Relaxed structures: Cu2Al3

Films of Cu2Al3 with (10-11) faces were cut to different thicknesses. Each has the bulk's composition, and bare surfaces. Indices refer to the conventional cell of the ordered crystal (R-3m). On the cubic axes of the simpler crystal in which Al and Cu aren't told apart, (10-11) is of the type {733}. The in-plane lattice was held at the bulk's, and all atoms relaxed.

Cu2Al3 (R-3m), relaxed in PBE (VASP):
{"group": "R-3m", "cell": {"a": 2.834, "c": 31.01}, "sites": [["Al", "3b", 0, 0, 0.5], ["Al", "6c", 0, 0, 0.2964], ["Cu", "6c", 0, 0, 0.1013]]}

The (10-11) surface of Cu2Al3 (R-3m), 4.9 Å film, relaxed in PBE (VASP):
10
Lattice="2.8342 0 0 -1.4171 10.3693 0 0 0 17.3935" pbc="T T F"
Cu 0 3.561 6.67
Al 0 1.177 7.378
Al 1.417 5.429 7.429
Al 0 9.264 7.536
Cu 1.417 2.909 8.696
Cu 0 7.076 8.697
Al 1.417 0.72 9.858
Al 0 4.555 9.964
Al 1.417 8.807 10.015
Cu 1.417 6.424 10.724

The (10-11) surface of Cu2Al3 (R-3m), 7.3 Å film, relaxed in PBE (VASP):
15
Lattice="2.8342 0 0 -1.4171 10.3693 0 0 0 19.8384" pbc="T T F"
Al 0 9.123 6.854
Cu 0 3.451 7.086
Al 1.417 5.435 7.342
Al 0 1.016 7.956
Cu 0 7.147 8.506
Cu 1.417 2.909 9.072
Al 1.417 9.033 9.373
Al 0 4.896 9.919
Al 1.417 0.759 10.465
Cu 1.417 6.883 10.766
Cu 0 2.645 11.332
Al 0 8.776 11.882
Al 1.417 4.358 12.497
Cu 0 6.341 12.752
Al 0 0.669 12.984

The (10-11) surface of Cu2Al3 (R-3m), 9.8 Å film, relaxed in PBE (VASP):
20
Lattice="2.8342 0 0 -1.4171 10.3693 0 0 0 22.2832" pbc="T T F"
Al 0 9.166 6.914
Cu 0 3.429 7.095
Al 1.417 5.413 7.367
Al 0 1.027 7.945
Cu 0 7.144 8.513
Cu 1.417 2.922 9.112
Al 1.417 9.037 9.384
Al 0 4.918 9.906
Al 1.417 0.806 10.465
Cu 1.417 6.859 10.857
Cu 0 2.74 11.426
Al 0 8.794 11.818
Al 1.417 4.682 12.377
Al 0 0.563 12.9
Cu 0 6.677 13.171
Cu 1.417 2.456 13.77
Al 1.417 8.573 14.338
Al 0 4.186 14.916
Cu 1.417 6.171 15.188
Al 1.417 0.433 15.369
